Relaxed structures: HgSe

Films of HgSe were cut with (100) or (110) faces. Each has the bulk's composition, and bare surfaces. The in-plane lattice was held at the bulk's, and all atoms relaxed.

HgSe (Pmn21), relaxed in PBEsol (GPAW):
{"group": "Pmn2_1", "cell": {"a": 11.833, "b": 4.128, "c": 6.556}, "sites": [["Hg", "2a", 0, 0.0383, 0.0045], ["Hg", "4b", 0.1758, 0.7429, 0.409], ["Se", "2a", 0, 0.3777, 0.3432], ["Se", "4b", 0.1807, 0.8055, 0.8278]]}

The (110) surface of HgSe (Pmn21), 7.8 Å film, relaxed in PBEsol (GPAW):
24
Lattice="12.5342 0 0 0 6.5549 0 0 0 19.8155" pbc="T T F"
Se 11.51 4.773 6.066
Hg 9.763 3.174 6.83
Se 3.035 4.799 6.77
Se 8.714 0.948 7.105
Hg 0.858 3.473 7.337
Hg 10.987 6.551 8.011
Hg 4.879 3.614 8.087
Se 7.33 4.481 8.223
Hg 2.739 0.007 8.664
Se 0.502 1.447 8.89
Hg 7.166 0.36 9.262
Se 4.705 1.491 9.602
Se 10.673 4.768 10.213
Hg 8.212 3.638 10.553
Se 2.342 4.725 10.925
Hg 0.105 3.285 11.151
Se 8.048 1.204 11.593
Hg 10.499 0.337 11.728
Hg 4.391 3.273 11.804
Hg 1.986 0.195 12.478
Se 6.664 4.225 12.71
Se 12.343 1.522 13.045
Hg 5.615 6.451 12.986
Se 3.868 1.496 13.75
